Relaxed structures: Hf2Nb2C2PN

One point defect at a time was put into Hf2Nb2C2PN: P vacancy; N-on-P antisite. The perfect cell has 32 atoms. Its lattice was held, and the atoms relaxed.

Hf2Nb2C2PN (I4/mmm), relaxed in r2SCAN (VASP):
{"group": "I4/mmm", "cell": {"a": 4.729, "c": 9.278}, "sites": [["C", "4d", 0, 0.5, 0.25], ["Hf", "4e", 0, 0, 0.2312], ["N", "2a", 0, 0, 0], ["Nb", "4c", 0, 0.5, 0], ["P", "2b", 0, 0, 0.5]]}

A neutral P vacancy in Hf2Nb2C2PN (I4/mmm), 32-atom cell, relaxed in r2SCAN (VASP):
{"group": "I4/mmm", "cell": {"a": 6.688, "c": 18.557}, "sites": [["C", "16m", 0.2496, 0.2496, 0.3761], ["Hf", "4e", 0, 0, 0.1346], ["Hf", "4e", 0, 0, 0.3688], ["Hf", "8g", 0, 0.5, 0.1148], ["N", "4c", 0, 0.5, 0], ["N", "4e", 0, 0, 0.2527], ["Nb", "8f", 0.25, 0.25, 0.25], ["Nb", "8h", 0.2359, 0.2359, 0.5], ["P", "2a", 0, 0, 0], ["P", "4d", 0, 0.5, 0.25]]}

A neutral P vacancy in Hf2Nb2C2PN (I4/mmm), 32-atom cell, relaxed in PBEsol (VASP):
{"group": "I4/mmm", "cell": {"a": 6.638, "c": 18.451}, "sites": [["C", "16m", 0.2495, 0.2495, 0.3762], ["Hf", "4e", 0, 0, 0.135], ["Hf", "4e", 0, 0, 0.369], ["Hf", "8g", 0, 0.5, 0.1151], ["N", "4c", 0, 0.5, 0], ["N", "4e", 0, 0, 0.253], ["Nb", "8f", 0.25, 0.25, 0.25], ["Nb", "8h", 0.2389, 0.2389, 0.5], ["P", "2a", 0, 0, 0], ["P", "4d", 0, 0.5, 0.25]]}

A neutral N-on-P antisite in Hf2Nb2C2PN (I4/mmm), 32-atom cell, relaxed in r2SCAN (VASP):
{"group": "I4/mmm", "cell": {"a": 6.688, "c": 18.557}, "sites": [["C", "16m", 0.2491, 0.2491, 0.3765], ["Hf", "4e", 0, 0, 0.1351], ["Hf", "4e", 0, 0, 0.3702], ["Hf", "8g", 0, 0.5, 0.1153], ["N", "2b", 0, 0, 0.5], ["N", "4c", 0, 0.5, 0], ["N", "4e", 0, 0, 0.2524], ["Nb", "8f", 0.25, 0.25, 0.25], ["Nb", "8h", 0.2322, 0.2322, 0.5], ["P", "2a", 0, 0, 0], ["P", "4d", 0, 0.5, 0.25]]}

A neutral N-on-P antisite in Hf2Nb2C2PN (I4/mmm), 32-atom cell, relaxed in PBEsol (VASP):
{"group": "I4/mmm", "cell": {"a": 6.638, "c": 18.451}, "sites": [["C", "16m", 0.2494, 0.2494, 0.3764], ["Hf", "4e", 0, 0, 0.135], ["Hf", "4e", 0, 0, 0.3711], ["Hf", "8g", 0, 0.5, 0.1158], ["N", "2b", 0, 0, 0.5], ["N", "4c", 0, 0.5, 0], ["N", "4e", 0, 0, 0.2527], ["Nb", "8f", 0.25, 0.25, 0.25], ["Nb", "8h", 0.2323, 0.2323, 0.5], ["P", "2a", 0, 0, 0], ["P", "4d", 0, 0.5, 0.25]]}
